Tetragonal MnFe5Ni2 from first principles

MnFe5Ni2 was built from MnFe5Co2 (I4/mmm; itself made from Fe5Co3 by substitution) by replacing Co by Ni, then rearranging the Mn and Ni atoms into a pattern of space group P42/mmc.

Method
Structure relaxed by r2SCAN in the program VASP. Relaxed separately: PBEsol (VASP) and the machine-learned potential PET-OMat-S.

Computing times, on virtual CPUs of a shared Intel Xeon server
Method | k-points | One run
r2SCAN (VASP) | 6×6×5 | not given
r2SCAN (GPAW) | 6×6×5 | 35 min on 8 CPUs
PBEsol (VASP) | 6×6×5 | not given
PET-OMat-S | n/a | under 1 s on 1 CPU
PBEsol+DMFT (w2dynamics) | 6×6×6 | not given
One run is the wall time to compute the 16-atom cell from scratch, at fixed geometry with those k-points, plus any analysis of its bands, orbitals and charges, which differs between methods. DMFT's k-points and times are for primitive cells, which can have fewer atoms, and one run covers its bands and all the iterations of its loop.

r2SCAN tends to overstate a metal's moments. The formation energy's elemental references include antiferromagnetic fcc Mn. The spins were started parallel, and another order may lie lower.

Properties
Property | r2SCAN | PBEsol | PET-OMat-S
Formation energy (eV/atom) | 0.016 | 0.096 | 0.074
Spin moment per atom (μB) | 2.42 | 1.81 | n/a
Volume per atom (Å³) | 11.86 | 10.93 | 11.40
Bulk modulus (GPa) | n/a | n/a | 139

It has no band gap in r2SCAN, and the states at the Fermi level are mainly Fe d and Ni d. Dynamical mean-field theory (PBEsol+DMFT in w2dynamics; U = 6.6 eV and J = 0.82 eV on Fe d; U = 6 eV and J = 0.76 eV on Mn d; U = 8.5 eV and J = 0.93 eV on Ni d) describes the paramagnet at 600 K. Such results depend on U and J. The paramagnet is a bad metal, in which d electrons of Mn and Fe scatter too strongly to form quasiparticles, so it has no mass enhancement. It has unscreened d moments of up to 2.8 μB.

Stability
At 0 K, PET-OMat-S finds it unstable, with imaginary vibration at the zone centre (down to 36i cm⁻¹).

Structure
The crystal is tetragonal (P42/mmc). Its primitive cell in extended XYZ format, in Å:
16
Lattice="0 5.6267 0 5.8062 0 0 0 0 -5.8062" pbc="T T T"
Mn 0 0 -2.903
Mn 0 2.813 -2.903
Ni 2.903 2.813 0
Ni 2.903 0 0
Ni 0 2.813 0
Ni 2.903 0 -2.903
Fe 0 0 0
Fe 2.903 2.813 -2.903
Fe 1.483 1.407 -1.42
Fe 4.324 4.22 -4.386
Fe 1.483 4.22 -4.386
Fe 4.324 1.407 -1.42
Fe 4.324 1.407 -4.386
Fe 1.483 4.22 -1.42
Fe 1.483 1.407 -4.386
Fe 4.324 4.22 -1.42